Computed properties of ScTa5Nb3 (Imm2)

ScTa5Nb3 was derived from TiNb8 (I4/mmm) by replacing Ti by Sc, then replacing 62.5% of the Nb by Ta in an ordered pattern.

How was it computed?
r2SCAN: meta-GGA DFT (our DFT code), gave the structure
HSE06: hybrid DFT (our DFT code), relaxed for itself
PBEsol: plane-wave DFT (our DFT code), relaxed for itself

Computing times, on virtual CPUs of a shared AMD EPYC server
Method | k-points | One run
r2SCAN (our DFT code) | 10×10×10 | 2.8 min on 2 CPUs
r2SCAN (VASP) | 10×10×10 | not given
PBEsol (our DFT code) | 10×10×10 | 3.5 min on 1 CPU
r2SCAN-L (VASP) | 10×10×10 | not given
r2SCAN+D3(BJ)+SOC (our DFT code) | 10×10×10 | 3 min on 6 CPUs
HSE06 (our DFT code) | 10×10×10 | 2.2 min on 16 CPUs
One run is the wall time to compute the 9-atom cell from scratch, at fixed geometry with those k-points, plus any analysis of its bands, orbitals and charges, which differs between methods.

HSE06 tends to make a metal's bands too wide and its moments too large, so a GGA is often nearer to measurement. The density of states is a broadened average over interpolated bands, and can be 20% or more from the value at the Fermi level itself. The k-mesh alone can make changes of about 3% in the density of states, so its trend here is hardly resolved.

Where are the atoms?
The crystal is orthorhombic (Imm2). Its primitive cell in extended XYZ format, in Å:
9
Lattice="0 0 -3.3257 5.01 -5.0141 -1.6629 -5.01 -5.0141 1.6629" pbc="T T T"
Sc -4.992 -5.014 -1.663
Nb 3.268 -6.735 -3.326
Nb 3.268 -3.293 -3.326
Nb -1.666 -5.014 -1.663
Ta 1.774 -8.237 -1.663
Ta 1.774 -1.791 -1.663
Ta 1.628 -5.014 -1.663
Ta -0.022 -6.658 0
Ta -0.022 -3.371 0

What does the calculation predict?
Property | r2SCAN | HSE06 | PBEsol
Formation energy (eV/atom) | 0.087 | 0.087 | 0.079
Volume per atom (Å³) | 18.57 | 18.64 | 18.05
Density of states within 0.4 eV of E_F (states/eV per atom) | 1.31 | 1.06 | 1.35

It has no band gap in r2SCAN, and the states at the Fermi level are mainly Ta d and Nb d. It has none in HSE06 either.

What is known of its stability?
At 0 K, the machine-learned potential PET-OMAD-S finds no imaginary vibration in a supercell of 36 atoms. In r2SCAN it is unstable against its elements.